Relaxed structures: SrSn2Te3

Films of SrSn2Te3 with (11-20) faces were cut to different thicknesses. Each has the bulk's composition, and bare surfaces. Indices refer to the conventional cell of the ordered crystal (P-3m1). On the cubic axes of the simpler crystal in which Sr and Sn aren't told apart, (11-20) is of the type {110}. The in-plane lattice was held at the bulk's, and all atoms relaxed.

The (11-20) surface of SrSn2Te3 (P-3m1), 4.5 Å film, relaxed in HSE06:
12
Lattice="11.304 0 0 0 7.9353 0 0 0 15.2623" pbc="T T F"
Te 2.135 1.567 6.524
Te 9.169 6.368 6.524
Te 5.652 3.968 6.619
Sn 7.449 1.213 6.708
Sn 3.855 6.723 6.708
Sr 0 3.968 6.867
Sr 0 0 8.395
Te 5.652 0 8.643
Sn 3.855 2.755 8.554
Sn 7.449 5.18 8.554
Te 9.169 2.4 8.739
Te 2.135 5.535 8.739

The (11-20) surface of SrSn2Te3 (P-3m1), 4.5 Å film, relaxed in PBEsol:
12
Lattice="11.1954 0 0 0 7.8368 0 0 0 15.2623" pbc="T T F"
Te 2.096 1.517 6.508
Te 9.099 6.32 6.508
Te 5.598 3.918 6.571
Sn 7.376 1.207 6.737
Sn 3.819 6.63 6.737
Sr 0 3.918 6.852
Sr 0 0 8.41
Sn 3.819 2.712 8.526
Sn 7.376 5.125 8.526
Te 5.598 0 8.691
Te 9.099 2.402 8.755
Te 2.096 5.435 8.755

The (11-20) surface of SrSn2Te3 (P-3m1), 4.5 Å film, relaxed in r2SCAN:
12
Lattice="11.3234 0 0 0 7.9541 0 0 0 15.2623" pbc="T T F"
Te 2.131 1.565 6.524
Te 9.192 6.39 6.524
Te 5.662 3.977 6.633
Sn 7.47 1.222 6.699
Sn 3.854 6.732 6.699
Sr 0 3.977 6.848
Sr 0 0 8.414
Te 5.662 0 8.629
Sn 3.854 2.755 8.563
Sn 7.47 5.199 8.563
Te 9.192 2.413 8.738
Te 2.131 5.542 8.738

The (11-20) surface of SrSn2Te3 (P-3m1), 6.8 Å film, relaxed in HSE06:
18
Lattice="11.304 0 0 0 7.9353 0 0 0 17.5246" pbc="T T F"
Te 1.93 1.388 6.501
Sr 0 3.968 6.509
Te 5.652 3.968 6.537
Te 9.374 6.547 6.501
Sn 7.283 1.577 6.684
Sn 4.022 6.358 6.684
Sr 0 0 8.762
Te 5.652 0 8.762
Sn 3.526 2.473 8.762
Te 9.201 2.639 8.762
Te 2.103 5.296 8.762
Sn 7.778 5.462 8.762
Sn 7.283 1.577 10.841
Sn 4.022 6.358 10.841
Te 1.93 1.388 11.024
Sr 0 3.968 11.016
Te 5.652 3.968 10.987
Te 9.374 6.547 11.024

The (11-20) surface of SrSn2Te3 (P-3m1), 6.8 Å film, relaxed in PBEsol:
18
Lattice="11.1954 0 0 0 7.8368 0 0 0 17.5246" pbc="T T F"
Te 2.004 1.307 6.534
Sr 0 3.918 6.511
Te 9.191 6.53 6.534
Te 5.598 3.918 6.644
Sn 7.378 1.41 6.689
Sn 3.818 6.427 6.689
Sr 0 0 8.762
Te 5.598 0 8.762
Sn 3.701 2.546 8.762
Te 9.191 2.649 8.762
Te 2.004 5.188 8.762
Sn 7.494 5.29 8.762
Sn 7.378 1.41 10.836
Sn 3.818 6.427 10.836
Te 5.598 3.918 10.881
Te 2.004 1.307 10.99
Sr 0 3.918 11.014
Te 9.191 6.53 10.99

The (11-20) surface of SrSn2Te3 (P-3m1), 6.8 Å film, relaxed in r2SCAN:
18
Lattice="11.3234 0 0 0 7.9541 0 0 0 17.5246" pbc="T T F"
Te 1.935 1.391 6.495
Sr 0 3.977 6.498
Te 9.388 6.563 6.495
Te 5.662 3.977 6.553
Sn 7.302 1.583 6.673
Sn 4.022 6.371 6.673
Sr 0 0 8.762
Te 5.662 0 8.762
Sn 3.533 2.476 8.762
Te 9.224 2.644 8.762
Te 2.099 5.31 8.762
Sn 7.791 5.478 8.762
Sn 7.302 1.583 10.851
Sn 4.022 6.371 10.851
Te 1.935 1.391 11.029
Sr 0 3.977 11.027
Te 5.662 3.977 10.972
Te 9.388 6.563 11.029

The (11-20) surface of SrSn2Te3 (P-3m1), 9.0 Å film, relaxed in HSE06:
24
Lattice="11.304 0 0 0 7.9353 0 0 0 19.7869" pbc="T T F"
Te 2.015 1.414 6.402
Te 5.652 3.968 6.392
Te 9.289 6.521 6.402
Sr 0 3.968 6.515
Sn 7.47 1.299 6.683
Sn 3.834 6.636 6.683
Sn 3.828 2.675 8.349
Sn 7.476 5.261 8.349
Sr 0 0 8.585
Te 5.652 0 8.599
Te 9.287 2.602 8.649
Te 2.017 5.334 8.649
Te 2.017 1.366 11.138
Te 9.287 6.569 11.138
Sr 0 3.968 11.202
Te 5.652 3.968 11.188
Sn 7.476 1.293 11.438
Sn 3.828 6.642 11.438
Sn 3.834 2.668 13.104
Sn 7.47 5.267 13.104
Sr 0 0 13.272
Te 5.652 0 13.395
Te 9.289 2.554 13.385
Te 2.015 5.382 13.385

The (11-20) surface of SrSn2Te3 (P-3m1), 9.0 Å film, relaxed in PBEsol:
24
Lattice="11.1954 0 0 0 7.8368 0 0 0 19.7869" pbc="T T F"
Te 1.985 1.373 6.443
Te 9.211 6.464 6.443
Te 5.598 3.918 6.468
Sr 0 3.918 6.582
Sn 7.383 1.287 6.787
Sn 3.812 6.55 6.787
Sn 3.78 2.624 8.426
Sn 7.416 5.213 8.426
Sr 0 0 8.603
Te 9.203 2.59 8.735
Te 1.993 5.247 8.735
Te 5.598 0 8.76
Te 5.598 3.918 11.027
Te 1.993 1.329 11.052
Te 9.203 6.508 11.052
Sr 0 3.918 11.184
Sn 7.416 1.295 11.361
Sn 3.78 6.542 11.361
Sn 3.812 2.632 13
Sn 7.383 5.205 13
Sr 0 0 13.205
Te 5.598 0 13.319
Te 9.211 2.546 13.344
Te 1.985 5.291 13.344

The (11-20) surface of SrSn2Te3 (P-3m1), 9.0 Å film, relaxed in r2SCAN:
24
Lattice="11.3234 0 0 0 7.9541 0 0 0 19.7869" pbc="T T F"
Te 2.01 1.412 6.401
Te 5.662 3.977 6.379
Te 9.314 6.542 6.401
Sr 0 3.977 6.495
Sn 7.494 1.304 6.671
Sn 3.83 6.65 6.671
Sn 3.838 2.679 8.338
Sn 7.485 5.275 8.338
Sr 0 0 8.601
Te 5.662 0 8.585
Te 9.31 2.613 8.645
Te 2.013 5.341 8.645
Te 2.013 1.364 11.142
Te 9.31 6.59 11.142
Sr 0 3.977 11.186
Te 5.662 3.977 11.202
Sn 7.485 1.298 11.449
Sn 3.838 6.657 11.449
Sn 3.83 2.673 13.116
Sn 7.494 5.281 13.116
Sr 0 0 13.292
Te 5.662 0 13.407
Te 9.314 2.565 13.386
Te 2.01 5.389 13.386

The (11-20) surface of SrSn2Te3 (P-3m1), 11.3 Å film, relaxed in HSE06:
30
Lattice="11.304 0 0 0 7.9353 0 0 0 22.0492" pbc="T T F"
Te 2.014 1.383 6.435
Te 9.29 6.552 6.435
Sr 0 3.968 6.472
Te 5.652 3.968 6.518
Sn 7.447 1.301 6.681
Sn 3.857 6.634 6.681
Sn 3.809 2.645 8.542
Sn 7.495 5.29 8.542
Sr 0 0 8.662
Te 5.652 0 8.704
Te 9.255 2.628 8.661
Te 2.049 5.308 8.661
Te 1.951 1.287 11.025
Sn 7.445 1.442 11.025
Sr 0 3.968 11.025
Te 5.652 3.968 11.025
Sn 3.859 6.493 11.025
Te 9.353 6.648 11.025
Te 5.652 0 13.345
Sr 0 0 13.388
Te 9.255 2.628 13.388
Te 2.049 5.308 13.388
Sn 3.809 2.645 13.507
Sn 7.495 5.29 13.507
Sn 7.447 1.301 15.368
Sn 3.857 6.634 15.368
Te 5.652 3.968 15.532
Te 2.014 1.383 15.614
Sr 0 3.968 15.577
Te 9.29 6.552 15.614

The (11-20) surface of SrSn2Te3 (P-3m1), 11.3 Å film, relaxed in PBEsol:
30
Lattice="11.1954 0 0 0 7.8368 0 0 0 22.0492" pbc="T T F"
Te 2.01 1.35 6.505
Sr 0 3.918 6.507
Te 9.186 6.486 6.505
Te 5.598 3.918 6.581
Sn 7.39 1.287 6.736
Sn 3.805 6.55 6.736
Sn 3.787 2.617 8.622
Sn 7.408 5.219 8.622
Sr 0 0 8.685
Te 9.196 2.617 8.7
Te 2 5.219 8.7
Te 5.598 0 8.787
Te 1.964 1.269 11.025
Sn 7.397 1.376 11.025
Sr 0 3.918 11.025
Te 5.598 3.918 11.025
Sn 3.798 6.46 11.025
Te 9.232 6.568 11.025
Te 5.598 0 13.262
Te 9.196 2.617 13.349
Te 2 5.219 13.349
Sr 0 0 13.364
Sn 3.787 2.617 13.428
Sn 7.408 5.219 13.428
Sn 7.39 1.287 15.313
Sn 3.805 6.55 15.313
Te 2.01 1.35 15.545
Sr 0 3.918 15.542
Te 5.598 3.918 15.468
Te 9.186 6.486 15.545

The (11-20) surface of SrSn2Te3 (P-3m1), 11.3 Å film, relaxed in r2SCAN:
30
Lattice="11.3234 0 0 0 7.9541 0 0 0 22.0492" pbc="T T F"
Te 2.019 1.386 6.429
Te 9.305 6.568 6.429
Sr 0 3.977 6.454
Te 5.662 3.977 6.511
Sn 7.476 1.297 6.668
Sn 3.848 6.658 6.668
Sn 3.825 2.656 8.538
Sn 7.499 5.298 8.538
Sr 0 0 8.657
Te 5.662 0 8.7
Te 9.279 2.636 8.656
Te 2.044 5.318 8.656
Te 1.951 1.29 11.025
Sn 7.456 1.433 11.025
Sr 0 3.977 11.025
Te 5.662 3.977 11.025
Sn 3.868 6.521 11.025
Te 9.373 6.665 11.025
Te 5.662 0 13.349
Sr 0 0 13.392
Te 9.279 2.636 13.394
Te 2.044 5.318 13.394
Sn 3.825 2.656 13.511
Sn 7.499 5.298 13.511
Sn 7.476 1.297 15.381
Sn 3.848 6.658 15.381
Te 5.662 3.977 15.538
Te 2.019 1.386 15.62
Sr 0 3.977 15.596
Te 9.305 6.568 15.62
